Relaxed structures: ZnGeP2

The amount of Se in ZnGeP2 was varied, by putting it in place of one Ge atom in cells of 64, 40 and 16 atoms. In each cell the atoms and the lattice relaxed.

Se substituting for Ge in ZnGeP2 (I-42d), 6.25% Se, relaxed in r2SCAN (our DFT code):
{"group": "I-4", "cell": {"a": 10.915, "c": 21.545}, "sites": [["Ge", "2b", 0, 0, 0.5], ["Ge", "4f", 0, 0.5, 0.5001], ["Ge", "8g", 0.0001, 0.2496, 0.625], ["Ge", "8g", 0.0014, 0.2527, 0.1262], ["Ge", "8g", 0.2495, 0.7499, 0.2499], ["P", "8g", 0.1224, 0.6252, 0.0625], ["P", "8g", 0.1224, 0.1244, 0.5625], ["P", "8g", 0.1227, 0.6249, 0.5628], ["P", "8g", 0.1238, 0.3719, 0.6882], ["P", "8g", 0.1242, 0.872, 0.1875], ["P", "8g", 0.1248, 0.6261, 0.3117], ["P", "8g", 0.125, 0.8727, 0.6875], ["P", "8g", 0.1324, 0.1335, 0.0676], ["Se", "2a", 0, 0, 0], ["Zn", "2c", 0, 0.5, 0.25], ["Zn", "2d", 0, 0.5, 0.75], ["Zn", "4e", 0, 0, 0.2501], ["Zn", "8g", 0.0005, 0.2496, 0.3752], ["Zn", "8g", 0.0012, 0.2521, 0.8731], ["Zn", "8g", 0.248, 0.7512, 0.5004]]}

Se substituting for Ge in ZnGeP2 (I-42d), 6.25% Se, relaxed in PBEsol (our DFT code):
{"group": "I-4", "cell": {"a": 10.869, "c": 21.492}, "sites": [["Ge", "2b", 0, 0, 0.5], ["Ge", "4f", 0, 0.5, 0.5001], ["Ge", "8g", 0.0003, 0.2496, 0.625], ["Ge", "8g", 0.0013, 0.2524, 0.1261], ["Ge", "8g", 0.2496, 0.7499, 0.2499], ["P", "8g", 0.1236, 0.6252, 0.0625], ["P", "8g", 0.1237, 0.626, 0.3118], ["P", "8g", 0.1238, 0.1244, 0.5625], ["P", "8g", 0.1238, 0.625, 0.5628], ["P", "8g", 0.1239, 0.3732, 0.6882], ["P", "8g", 0.1242, 0.8732, 0.1876], ["P", "8g", 0.125, 0.874, 0.6875], ["P", "8g", 0.1328, 0.8668, 0.9327], ["Se", "2a", 0, 0, 0], ["Zn", "2c", 0, 0.5, 0.25], ["Zn", "2d", 0, 0.5, 0.75], ["Zn", "4e", 0, 0, 0.2501], ["Zn", "8g", 0.0005, 0.2497, 0.3752], ["Zn", "8g", 0.0015, 0.2521, 0.8732], ["Zn", "8g", 0.2482, 0.7512, 0.5005]]}

Se substituting for Ge in ZnGeP2 (I-42d), 6.25% Se, relaxed in r2SCAN+SOC (our DFT code):
{"group": "I-4", "cell": {"a": 10.914, "c": 21.545}, "sites": [["Ge", "2b", 0, 0, 0.5], ["Ge", "4f", 0, 0.5, 0.5001], ["Ge", "8g", 0.0001, 0.2497, 0.625], ["Ge", "8g", 0.0014, 0.2527, 0.1262], ["Ge", "8g", 0.2495, 0.7499, 0.2499], ["P", "8g", 0.1224, 0.6252, 0.0625], ["P", "8g", 0.1224, 0.1244, 0.5625], ["P", "8g", 0.1227, 0.6249, 0.5628], ["P", "8g", 0.1238, 0.3719, 0.6882], ["P", "8g", 0.1242, 0.872, 0.1875], ["P", "8g", 0.1248, 0.6261, 0.3117], ["P", "8g", 0.125, 0.8727, 0.6875], ["P", "8g", 0.1324, 0.1336, 0.0676], ["Se", "2a", 0, 0, 0], ["Zn", "2c", 0, 0.5, 0.25], ["Zn", "2d", 0, 0.5, 0.75], ["Zn", "4e", 0, 0, 0.2501], ["Zn", "8g", 0.0005, 0.2496, 0.3752], ["Zn", "8g", 0.0012, 0.2521, 0.8731], ["Zn", "8g", 0.248, 0.7512, 0.5004]]}

Se substituting for Ge in ZnGeP2 (I-42d), 6.25% Se, relaxed in HSE06 (our DFT code):
{"group": "I-4", "cell": {"a": 10.968, "c": 21.576}, "sites": [["Ge", "2b", 0, 0, 0.5], ["Ge", "4f", 0, 0.5, 0.5001], ["Ge", "8g", 0.0002, 0.2497, 0.625], ["Ge", "8g", 0.0013, 0.2528, 0.1262], ["Ge", "8g", 0.2495, 0.7499, 0.2498], ["P", "8g", 0.1208, 0.6251, 0.0625], ["P", "8g", 0.1209, 0.1245, 0.5624], ["P", "8g", 0.1211, 0.6248, 0.5629], ["P", "8g", 0.1239, 0.3704, 0.6882], ["P", "8g", 0.1241, 0.8704, 0.1876], ["P", "8g", 0.125, 0.8711, 0.6875], ["P", "8g", 0.1261, 0.3736, 0.1883], ["P", "8g", 0.13, 0.133, 0.0672], ["Se", "2a", 0, 0, 0], ["Zn", "2c", 0, 0.5, 0.25], ["Zn", "2d", 0, 0.5, 0.75], ["Zn", "4e", 0, 0, 0.2501], ["Zn", "8g", 0.0004, 0.2496, 0.3753], ["Zn", "8g", 0.0012, 0.252, 0.8732], ["Zn", "8g", 0.2481, 0.7511, 0.5005]]}

Se substituting for Ge in ZnGeP2 (I-42d), 6.25% Se, relaxed in optB88-vdW (CP2K):
{"group": "I-4", "cell": {"a": 11.074, "c": 21.879}, "sites": [["Ge", "2b", 0, 0, 0.5], ["Ge", "4f", 0, 0.5, 0.5001], ["Ge", "8g", 0.0001, 0.7501, 0.6249], ["Ge", "8g", 0.0008, 0.2533, 0.1263], ["Ge", "8g", 0.2498, 0.7501, 0.2498], ["P", "8g", 0.1226, 0.1249, 0.5624], ["P", "8g", 0.123, 0.625, 0.0625], ["P", "8g", 0.1234, 0.6245, 0.5628], ["P", "8g", 0.124, 0.3725, 0.6881], ["P", "8g", 0.1241, 0.8722, 0.1876], ["P", "8g", 0.1247, 0.6261, 0.3116], ["P", "8g", 0.125, 0.873, 0.6874], ["P", "8g", 0.1311, 0.1336, 0.0676], ["Se", "2a", 0, 0, 0], ["Zn", "2c", 0, 0.5, 0.25], ["Zn", "2d", 0, 0.5, 0.75], ["Zn", "4e", 0, 0, 0.2501], ["Zn", "8g", 0.0002, 0.7504, 0.3751], ["Zn", "8g", 0.0006, 0.2506, 0.8735], ["Zn", "8g", 0.249, 0.7502, 0.5002]]}

Se substituting for Ge in ZnGeP2 (I-42d), 10% Se, relaxed in r2SCAN (our DFT code):
{"group": "I-4", "cell": {"a": 12.211, "c": 10.81}, "sites": [["Ge", "2d", 0, 0.5, 0.75], ["Ge", "8g", 0.1011, 0.3006, 0], ["Ge", "8g", 0.102, 0.7979, 0.2463], ["P", "8g", 0.0475, 0.6479, 0.8766], ["P", "8g", 0.0483, 0.1526, 0.1235], ["P", "8g", 0.052, 0.6514, 0.3741], ["P", "8g", 0.0536, 0.1584, 0.6372], ["P", "8g", 0.2489, 0.249, 0.3772], ["Se", "2b", 0, 0, 0.5], ["Zn", "2a", 0, 0, 0], ["Zn", "2c", 0, 0.5, 0.25], ["Zn", "8g", 0.0985, 0.3007, 0.5005], ["Zn", "8g", 0.1021, 0.7993, 0.7548]]}

Se substituting for Ge in ZnGeP2 (I-42d), 10% Se, relaxed in PBEsol (our DFT code):
{"group": "I-4", "cell": {"a": 12.158, "c": 10.78}, "sites": [["Ge", "2d", 0, 0.5, 0.75], ["Ge", "8g", 0.101, 0.3006, 0.9998], ["Ge", "8g", 0.1019, 0.7981, 0.2466], ["P", "8g", 0.0487, 0.6484, 0.8765], ["P", "8g", 0.0487, 0.1516, 0.1236], ["P", "8g", 0.0511, 0.6508, 0.3741], ["P", "8g", 0.0527, 0.1589, 0.6364], ["P", "8g", 0.2481, 0.2487, 0.377], ["Se", "2b", 0, 0, 0.5], ["Zn", "2a", 0, 0, 0], ["Zn", "2c", 0, 0.5, 0.25], ["Zn", "8g", 0.0985, 0.3007, 0.5002], ["Zn", "8g", 0.1023, 0.7993, 0.7547]]}

Se substituting for Ge in ZnGeP2 (I-42d), 10% Se, relaxed in r2SCAN+SOC (our DFT code):
{"group": "I-4", "cell": {"a": 12.211, "c": 10.81}, "sites": [["Ge", "2d", 0, 0.5, 0.75], ["Ge", "8g", 0.1012, 0.3006, 0], ["Ge", "8g", 0.102, 0.7979, 0.2463], ["P", "8g", 0.0475, 0.6479, 0.8766], ["P", "8g", 0.0483, 0.1526, 0.1235], ["P", "8g", 0.052, 0.6514, 0.3741], ["P", "8g", 0.0536, 0.1584, 0.6373], ["P", "8g", 0.2488, 0.249, 0.3772], ["Se", "2b", 0, 0, 0.5], ["Zn", "2a", 0, 0, 0], ["Zn", "2c", 0, 0.5, 0.25], ["Zn", "8g", 0.0985, 0.3007, 0.5005], ["Zn", "8g", 0.1021, 0.7993, 0.7548]]}

Se substituting for Ge in ZnGeP2 (I-42d), 10% Se, relaxed in HSE06 (our DFT code):
{"group": "I-4", "cell": {"a": 12.27, "c": 10.823}, "sites": [["Ge", "2d", 0, 0.5, 0.75], ["Ge", "8g", 0.101, 0.3007, 0.9999], ["Ge", "8g", 0.102, 0.7978, 0.2462], ["P", "8g", 0.0462, 0.6473, 0.8764], ["P", "8g", 0.0476, 0.154, 0.1234], ["P", "8g", 0.0533, 0.652, 0.3741], ["P", "8g", 0.054, 0.156, 0.6367], ["P", "8g", 0.2497, 0.7498, 0.6227], ["Se", "2b", 0, 0, 0.5], ["Zn", "2a", 0, 0, 0], ["Zn", "2c", 0, 0.5, 0.25], ["Zn", "8g", 0.0985, 0.3005, 0.5006], ["Zn", "8g", 0.1022, 0.7994, 0.7548]]}

Se substituting for Ge in ZnGeP2 (I-42d), 10% Se, relaxed in optB88-vdW (CP2K):
{"group": "I-4", "cell": {"a": 12.394, "c": 10.975}, "sites": [["Ge", "2d", 0, 0.5, 0.75], ["Ge", "8g", 0.101, 0.3007, 0.9999], ["Ge", "8g", 0.1022, 0.7978, 0.2464], ["P", "8g", 0.0478, 0.648, 0.8765], ["P", "8g", 0.0481, 0.1525, 0.1234], ["P", "8g", 0.0518, 0.6513, 0.3741], ["P", "8g", 0.0534, 0.1582, 0.637], ["P", "8g", 0.2488, 0.2488, 0.3772], ["Se", "2b", 0, 0, 0.5], ["Zn", "2a", 0, 0, 0], ["Zn", "2c", 0, 0.5, 0.25], ["Zn", "8g", 0.0986, 0.3005, 0.5004], ["Zn", "8g", 0.1022, 0.7997, 0.7549]]}

Se substituting for Ge in ZnGeP2 (I-42d), 25% Se, relaxed in r2SCAN (our DFT code):
16
Lattice="-2.7505 2.7346 -5.4559 -2.7505 2.7346 5.4559 5.4968 5.4651 0" pbc="T T T"
Zn 2.747 5.466 -2.664
P 1.361 6.854 -1.384
P -1.502 4.175 -1.262
Zn 0.025 5.458 -0.006
Zn 5.469 5.475 -0.006
Ge -2.687 8.198 0.005
Ge 2.681 8.203 0.005
P 1.424 4.084 1.341
P 4.071 6.848 1.341
P -1.266 6.918 1.314
P 1.26 9.484 1.314
Zn -0.001 2.734 2.681
Se -2.751 5.468 2.716
Ge 2.747 5.466 2.709
P 1.384 6.813 4.072
P -1.251 4.026 4.194

Se substituting for Ge in ZnGeP2 (I-42d), 25% Se, relaxed in PBEsol (our DFT code):
16
Lattice="-2.7389 2.7196 -5.4346 -2.7389 2.7196 5.4346 5.4724 5.4336 0" pbc="T T T"
Zn 2.735 5.435 -2.64
P 1.349 6.808 -1.373
P -1.496 4.167 -1.269
Zn 0.022 5.425 -0.007
Zn 5.447 5.445 -0.007
Ge -2.673 8.142 0.006
Ge 2.665 8.167 0.006
P 1.407 4.06 1.327
P 4.062 6.81 1.327
P -1.249 6.869 1.322
P 1.241 9.441 1.322
Zn -0.001 2.718 2.654
Se -2.74 5.438 2.714
Ge 2.735 5.435 2.695
P 1.381 6.782 4.061
P -1.246 3.989 4.166

Se substituting for Ge in ZnGeP2 (I-42d), 25% Se, relaxed in LDA (GPAW):
16
Lattice="-2.7215 2.6996 -5.3751 -2.7215 2.6996 5.3751 5.4267 5.3826 0" pbc="T T T"
Se -0.004 2.695 -2.674
Zn 2.709 5.387 -2.58
P 1.322 6.748 -1.352
P -1.512 4.176 -1.266
Zn 0.002 5.387 -0.006
Zn 5.417 5.387 -0.006
Ge -2.655 8.059 0.006
Ge 2.63 8.114 0.006
P 1.383 4.026 1.289
P 4.035 6.748 1.289
P -1.233 6.81 1.339
P 1.209 9.363 1.339
Zn -0.004 2.695 2.584
Ge 2.709 5.387 2.652
P 1.375 6.725 4.023
P -1.218 3.915 4.109

Se substituting for Ge in ZnGeP2 (I-42d), 25% Se, relaxed in r2SCAN+SOC (our DFT code):
16
Lattice="-2.7506 2.7343 -5.4559 -2.7506 2.7343 5.4559 5.4969 5.4643 0" pbc="T T T"
Zn 2.747 5.465 -2.663
P 1.36 6.853 -1.384
P -1.503 4.175 -1.262
Zn 0.025 5.457 -0.006
Zn 5.47 5.474 -0.006
Ge -2.687 8.197 0.005
Ge 2.68 8.203 0.005
P 1.424 4.083 1.34
P 4.071 6.847 1.34
P -1.265 6.917 1.314
P 1.259 9.482 1.314
Zn -0.001 2.733 2.681
Se -2.752 5.468 2.716
Ge 2.747 5.465 2.709
P 1.384 6.812 4.072
P -1.25 4.025 4.194

Se substituting for Ge in ZnGeP2 (I-42d), 25% Se, relaxed in HSE06 (our DFT code):
16
Lattice="-2.7607 2.7475 -5.469 -2.7607 2.7475 5.469 5.5136 5.4871 0" pbc="T T T"
Zn 2.755 5.489 -2.672
P 1.363 6.902 -1.387
P -1.497 4.168 -1.272
Zn 0.025 5.481 -0.006
Zn 5.485 5.497 -0.006
Ge -2.704 8.237 0.004
Ge 2.692 8.236 0.004
P 1.444 4.103 1.347
P -1.303 6.94 1.32
P 4.066 6.875 1.347
P 1.291 9.533 1.32
Zn -0.002 2.745 2.688
Se -2.763 5.493 2.724
Ge 2.755 5.489 2.718
P 1.386 6.824 4.082
P -1.267 4.071 4.197

Se substituting for Ge in ZnGeP2 (I-42d), 25% Se, relaxed in optB88-vdW (CP2K):
16
Lattice="-2.787 2.7736 -5.5384 -2.787 2.7736 5.5384 5.5872 5.5605 0" pbc="T T T"
Se 0.003 2.777 -2.757
Zn 2.797 5.557 -2.728
P 1.398 6.96 -1.403
P -1.521 4.233 -1.28
Zn 0.026 5.547 -0.024
Zn 5.568 5.567 -0.024
Ge -2.715 8.328 0.016
Ge 2.735 8.333 0.016
P -1.279 7.019 1.335
P 1.298 9.643 1.335
P 1.445 4.161 1.365
P 4.149 6.953 1.365
Zn 0.003 2.777 2.707
Ge 2.797 5.557 2.76
P 1.409 6.928 4.136
P -1.259 4.094 4.258
